Crystal record: PtCuAl5 (Cm)

PtCuAl5 was derived from NiCuAl5 (Cm; itself made from Al by substitution) by replacing Ni by Pt.

How was it computed?
The geometry is from r2SCAN (VASP, 500 eV cutoff) under symmetry constraints. Values from the machine-learned potential SevenNet-l3i5 follow a separate relaxation.

Computing times, on virtual CPUs of a shared Intel Xeon server
Method | k-points | One run
r2SCAN (VASP) | 15×15×7 | not given
r2SCAN (GPAW) | 15×15×7 | 14 min on 8 CPUs
LAK (VASP) | 15×15×7 | not given
SevenNet-l3i5 | n/a | under 1 s on 1 CPU
One run is the wall time to compute the 7-atom cell from scratch, at fixed geometry with those k-points, plus any analysis of its bands, orbitals and charges, which differs between methods.

The density of states is a broadened average over interpolated bands, and can be 20% or more from the value at the Fermi level itself.

Where are the atoms?
The crystal is monoclinic, Cm (No. 8), with a = 12.144 Å, b = 2.763 Å, c = 6.514 Å, β = 104.0°. Its sites are Al 2a (0.9584, 0, 0.997), 2a (0.8590, 0, 0.569), 2a (0.7586, 0, 0.154), 2a (0.5684, 0, 0.734), 2a (0.1406, 0, 0.400); Pt 2a (0.2591, 0, 0.814); Cu 2a (0.4558, 0, 0.332).

What does the calculation predict?
Formation energy (eV/atom): r2SCAN gives −0.351, SevenNet-l3i5 gives −0.397
Volume per atom (Å³): r2SCAN gives 15.15, SevenNet-l3i5 gives 15.29
Bulk modulus (GPa): SevenNet-l3i5 gives 113
Density of states at E_F (states/eV per atom): r2SCAN gives 0.31

It has no band gap in r2SCAN. The force field EAM has no result, as it relaxes the crystal to another structure.

What is known of its stability?
At 0 K, SevenNet-l3i5 finds no imaginary vibration in a supercell of 14 atoms.